Relaxed structures: Cu2CdSnSe4

In Cu2CdSnSe4, one Se atom in 16 was replaced by N, Si or Ge. All runs used one cell of 32 atoms, in which the atoms and the lattice relaxed.

N substituting for Se in Cu2CdSnSe4 (I-42m), 1 in 16, relaxed in r2SCAN:
32
Lattice="5.7609 -5.7609 0.0222 -5.7725 -5.7725 0 -0.0275 -5.7451 -11.3704" pbc="T T T"
Cd -0.009 -5.763 -11.366
Cd -0.053 -11.492 -11.258
Sn -2.88 -8.665 -11.309
Se -1.61 -12.953 -9.687
Se -4.305 -10.108 -9.702
Se 1.408 -9.935 -9.687
Se -1.437 -7.24 -9.702
Cu -0.064 -14.4 -8.537
Cu 2.855 -11.481 -8.537
Cu -3.271 -11.813 -8.211
Cu 0.268 -8.274 -8.211
Se 1.394 -12.939 -7.273
Se -1.402 -10.143 -7.347
Se 4.333 -10.106 -7.241
N 1.31 -7.082 -7.103
Cd 2.645 -8.418 -5.963
Sn 0.14 -5.912 -5.892
Sn -0.032 -11.513 -5.681
Cd -2.864 -8.681 -5.704
Se 1.449 -10.066 -4.16
Se -1.352 -7.177 -4.16
Se 4.293 -7.221 -4.16
Se 1.405 -4.421 -4.16
Cu -2.86 -5.761 -2.93
Cu -0.012 -2.912 -2.93
Cu 0.021 -8.649 -2.843
Cu 2.877 -5.793 -2.843
Se -4.294 -7.251 -1.669
Se -1.469 -10.076 -1.592
Se -1.46 -4.313 -1.603
Se 1.464 -7.236 -1.507
Sn -2.899 -8.646 0.005

N substituting for Se in Cu2CdSnSe4 (I-42m), 1 in 16, relaxed in PBEsol:
32
Lattice="5.7112 -5.7112 0.0222 -5.7171 -5.7171 0 -0.0245 -5.6926 -11.312" pbc="T T T"
Sn -2.851 -8.583 -11.252
Cd -0.001 -5.716 -11.302
Cd -0.052 -11.382 -11.196
Se -1.587 -12.814 -9.612
Se -4.268 -10.026 -9.627
Se 1.379 -9.847 -9.612
Se -1.408 -7.166 -9.627
Cu -0.057 -14.26 -8.501
Cu 2.826 -11.378 -8.501
Cu -3.212 -11.676 -8.157
Cu 0.241 -8.222 -8.157
Se 1.402 -12.836 -7.252
Se -1.389 -10.045 -7.342
Se 4.284 -10.002 -7.226
N 1.311 -7.029 -7.098
Cd 2.624 -8.341 -5.935
Sn 0.144 -5.861 -5.869
Cd -2.825 -8.609 -5.682
Sn -0.024 -11.41 -5.65
Se 1.457 -9.958 -4.121
Se 4.241 -7.174 -4.121
Se -1.345 -7.122 -4.122
Se 1.405 -4.372 -4.122
Cu -2.833 -5.709 -2.915
Cu -0.009 -2.884 -2.915
Cu 0.025 -8.572 -2.825
Cu 2.854 -5.743 -2.825
Se -4.261 -7.173 -1.68
Se -1.433 -10.001 -1.601
Se -1.433 -4.284 -1.617
Se 1.437 -7.154 -1.515
Sn -2.865 -8.569 0.007

N substituting for Se in Cu2CdSnSe4 (I-42m), 1 in 16, relaxed in r2SCAN+D3(BJ):
32
Lattice="5.729 -5.729 0.0215 -5.7348 -5.7348 0 -0.0239 -5.7109 -11.3067" pbc="T T T"
Cd -0.003 -5.731 -11.301
Cd -0.046 -11.423 -11.19
Sn -2.857 -8.613 -11.245
Se -1.598 -12.87 -9.628
Se -4.271 -10.049 -9.643
Se 1.4 -9.872 -9.628
Se -1.421 -7.198 -9.643
Cu -0.056 -14.311 -8.496
Cu 2.842 -11.413 -8.496
Cu -3.234 -11.728 -8.156
Cu 0.258 -8.236 -8.156
Se -1.389 -10.081 -7.317
Se 1.394 -12.864 -7.236
Se 4.309 -10.044 -7.202
N 1.303 -7.038 -7.065
Cd 2.633 -8.368 -5.937
Sn 0.138 -5.873 -5.857
Cd -2.841 -8.629 -5.677
Sn -0.025 -11.444 -5.649
Se 1.45 -10.002 -4.137
Se 4.267 -7.185 -4.137
Se -1.341 -7.136 -4.134
Se 1.401 -4.394 -4.134
Cu -2.84 -5.724 -2.916
Cu -0.01 -2.895 -2.916
Cu 0.028 -8.598 -2.826
Cu 2.863 -5.763 -2.826
Se -4.266 -7.203 -1.665
Se -1.452 -10.018 -1.586
Se -1.446 -4.289 -1.596
Se 1.456 -7.191 -1.497
Sn -2.877 -8.593 0.002

Si substituting for Se in Cu2CdSnSe4 (I-42m), 1 in 16, relaxed in r2SCAN:
32
Lattice="5.8422 -5.8422 -0.0338 -5.8087 -5.8087 0 0.0499 -5.8586 -11.537" pbc="T T T"
Sn 2.967 -14.584 -11.554
Cd 0.047 -5.855 -11.475
Se -1.365 -13.183 -9.964
Se 1.565 -10.252 -9.964
Se -4.248 -10.205 -9.846
Se -1.412 -7.369 -9.846
Cu 0.056 -14.64 -8.647
Cu -2.831 -11.741 -8.632
Cu 3.023 -11.673 -8.647
Cu 0.123 -8.786 -8.632
Si 1.51 -7.319 -7.591
Se 1.475 -13.092 -7.414
Se -1.382 -10.236 -7.359
Se 4.46 -10.269 -7.348
Cd 2.898 -8.707 -5.889
Sn 0.159 -5.967 -5.851
Sn 0.066 -11.683 -5.777
Cd -2.887 -8.73 -5.719
Se 1.442 -10.198 -4.185
Se 4.39 -7.25 -4.185
Se -1.418 -7.194 -4.157
Se 1.386 -4.391 -4.157
Cu -0.021 -8.733 -2.934
Cu -2.918 -5.785 -2.891
Cu 2.924 -5.788 -2.934
Cu -0.024 -2.891 -2.891
Se 1.518 -7.326 -1.697
Se -1.456 -10.161 -1.604
Se -4.341 -7.276 -1.61
Se -1.502 -4.306 -1.612
Cd 0.03 -5.839 -0.097
Sn -2.898 -8.72 -0.022

Si substituting for Se in Cu2CdSnSe4 (I-42m), 1 in 16, relaxed in PBEsol:
32
Lattice="5.7924 -5.7924 -0.0294 -5.763 -5.763 0 0.0434 -5.8064 -11.4617" pbc="T T T"
Sn 2.925 -14.451 -11.471
Cd 0.04 -5.803 -11.401
Se -1.34 -13.07 -9.871
Se 1.544 -10.186 -9.871
Se -4.23 -10.139 -9.757
Se -1.387 -7.296 -9.757
Cu 0.054 -14.526 -8.577
Cu -2.779 -11.632 -8.597
Cu 3 -11.58 -8.577
Cu 0.106 -8.747 -8.597
Si 1.51 -7.273 -7.586
Se 1.466 -12.993 -7.386
Se 4.405 -10.168 -7.299
Se -1.394 -10.133 -7.316
Cd 2.856 -8.619 -5.838
Sn 0.165 -5.928 -5.822
Sn 0.059 -11.585 -5.731
Cd -2.877 -8.649 -5.678
Se 1.436 -10.093 -4.133
Se 4.33 -7.199 -4.133
Se -1.418 -7.139 -4.117
Se 1.376 -4.345 -4.117
Cu -0.03 -8.658 -2.907
Cu -2.897 -5.733 -2.87
Cu 2.895 -5.733 -2.907
Cu -0.03 -2.866 -2.87
Se 1.484 -7.247 -1.706
Se -1.436 -10.09 -1.61
Se -4.324 -7.202 -1.627
Se -1.485 -4.278 -1.616
Cd 0.022 -5.785 -0.088
Sn -2.881 -8.645 -0.023

Si substituting for Se in Cu2CdSnSe4 (I-42m), 1 in 16, relaxed in r2SCAN+D3(BJ):
32
Lattice="5.8084 -5.8084 -0.0336 -5.7744 -5.7744 0 0.05 -5.8244 -11.4681" pbc="T T T"
Sn 2.947 -14.496 -11.483
Cd 0.046 -5.821 -11.405
Se -1.35 -13.106 -9.902
Se 1.557 -10.199 -9.902
Se -4.222 -10.147 -9.783
Se -1.401 -7.327 -9.783
Cu 0.057 -14.558 -8.593
Cu -2.804 -11.672 -8.586
Cu 3.009 -11.606 -8.593
Cu 0.123 -8.745 -8.586
Si 1.507 -7.281 -7.555
Se 1.47 -13.018 -7.373
Se -1.375 -10.174 -7.315
Se 4.435 -10.209 -7.299
Cd 2.878 -8.653 -5.853
Sn 0.165 -5.939 -5.818
Sn 0.067 -11.616 -5.742
Cd -2.869 -8.68 -5.685
Se 1.434 -10.134 -4.157
Se 4.36 -7.208 -4.157
Se -1.412 -7.149 -4.131
Se 1.375 -4.362 -4.131
Cu -0.026 -8.682 -2.917
Cu -2.903 -5.748 -2.873
Cu 2.907 -5.748 -2.917
Cu -0.027 -2.871 -2.873
Se 1.509 -7.283 -1.693
Se -1.446 -10.103 -1.594
Se -4.319 -7.23 -1.604
Se -1.495 -4.28 -1.602
Cd 0.031 -5.805 -0.1
Sn -2.882 -8.667 -0.021

Ge substituting for Se in Cu2CdSnSe4 (I-42m), 1 in 16, relaxed in r2SCAN:
32
Lattice="5.8442 -5.8442 -0.0305 -5.8132 -5.8132 0 0.0454 -5.8586 -11.5654" pbc="T T T"
Sn 2.949 -14.575 -11.59
Cd 0.04 -5.853 -11.502
Se -1.357 -13.196 -9.992
Se 1.57 -10.269 -9.992
Se -4.258 -10.198 -9.881
Se -1.428 -7.368 -9.881
Cu 0.052 -14.652 -8.65
Cu -2.777 -11.693 -8.718
Cu 3.025 -11.679 -8.65
Cu 0.067 -8.849 -8.718
Ge 1.538 -7.351 -7.649
Se 1.468 -13.094 -7.426
Se 4.462 -10.275 -7.35
Se -1.393 -10.233 -7.356
Cd 2.916 -8.729 -5.853
Sn 0.167 -5.98 -5.852
Sn 0.061 -11.687 -5.781
Cd -2.904 -8.723 -5.719
Se 1.431 -10.208 -4.176
Se -1.428 -7.192 -4.16
Se 4.395 -7.244 -4.176
Se 1.379 -4.385 -4.16
Cu -0.034 -8.733 -2.939
Cu -2.926 -5.788 -2.885
Cu 2.92 -5.779 -2.939
Cu -0.025 -2.887 -2.885
Se 1.508 -7.322 -1.711
Se -1.46 -10.166 -1.603
Se -4.346 -7.28 -1.603
Se -1.51 -4.303 -1.612
Cd 0.024 -5.837 -0.103
Sn -2.9 -8.726 -0.021

Ge substituting for Se in Cu2CdSnSe4 (I-42m), 1 in 16, relaxed in PBEsol:
32
Lattice="5.7927 -5.7927 -0.0297 -5.7698 -5.7698 0 0.0404 -5.8103 -11.4897" pbc="T T T"
Sn 2.907 -14.447 -11.508
Cd 0.035 -5.805 -11.426
Se -1.333 -13.088 -9.904
Se 1.549 -10.207 -9.904
Se -4.238 -10.141 -9.789
Se -1.399 -7.302 -9.789
Cu -2.727 -11.592 -8.676
Cu 0.052 -8.813 -8.676
Cu 0.048 -14.541 -8.587
Cu 3.001 -11.588 -8.587
Ge 1.534 -7.304 -7.646
Se 1.457 -12.997 -7.404
Se 4.405 -10.175 -7.307
Se -1.406 -10.134 -7.312
Cd 2.878 -8.647 -5.804
Sn 0.171 -5.94 -5.82
Sn 0.054 -11.593 -5.741
Cd -2.895 -8.645 -5.68
Se 1.419 -10.103 -4.129
Se 4.333 -7.189 -4.129
Se -1.433 -7.136 -4.12
Se 1.367 -4.337 -4.12
Cu -0.047 -8.658 -2.914
Cu -2.908 -5.735 -2.863
Cu 2.888 -5.723 -2.914
Cu -0.034 -2.862 -2.863
Se 1.475 -7.245 -1.725
Se -1.444 -10.096 -1.612
Se -4.332 -7.207 -1.622
Se -1.493 -4.276 -1.616
Cd 0.018 -5.787 -0.1
Sn -2.887 -8.652 -0.024

Ge substituting for Se in Cu2CdSnSe4 (I-42m), 1 in 16, relaxed in r2SCAN+D3(BJ):
32
Lattice="5.809 -5.809 -0.0308 -5.7784 -5.7784 0 0.0455 -5.8239 -11.499" pbc="T T T"
Sn 2.928 -14.484 -11.521
Cd 0.04 -5.818 -11.434
Se -1.341 -13.119 -9.934
Se 1.562 -10.216 -9.934
Se -4.231 -10.141 -9.819
Se -1.416 -7.326 -9.819
Cu -2.749 -11.624 -8.672
Cu 0.068 -8.808 -8.672
Cu 0.053 -14.568 -8.599
Cu 3.012 -11.61 -8.599
Ge 1.532 -7.31 -7.617
Se 1.461 -13.017 -7.388
Se -1.387 -10.17 -7.313
Se 4.436 -10.214 -7.303
Cd 2.894 -8.672 -5.821
Sn 0.174 -5.952 -5.82
Sn 0.062 -11.619 -5.748
Cd -2.887 -8.67 -5.685
Se 1.422 -10.142 -4.151
Se 4.363 -7.2 -4.151
Se -1.423 -7.145 -4.134
Se 1.366 -4.355 -4.134
Cu -0.04 -8.68 -2.922
Cu -2.912 -5.749 -2.867
Cu 2.901 -5.738 -2.922
Cu -0.029 -2.867 -2.867
Se 1.498 -7.277 -1.709
Se -1.45 -10.107 -1.594
Se -4.323 -7.233 -1.597
Se -1.503 -4.275 -1.602
Cd 0.024 -5.802 -0.108
Sn -2.885 -8.672 -0.021
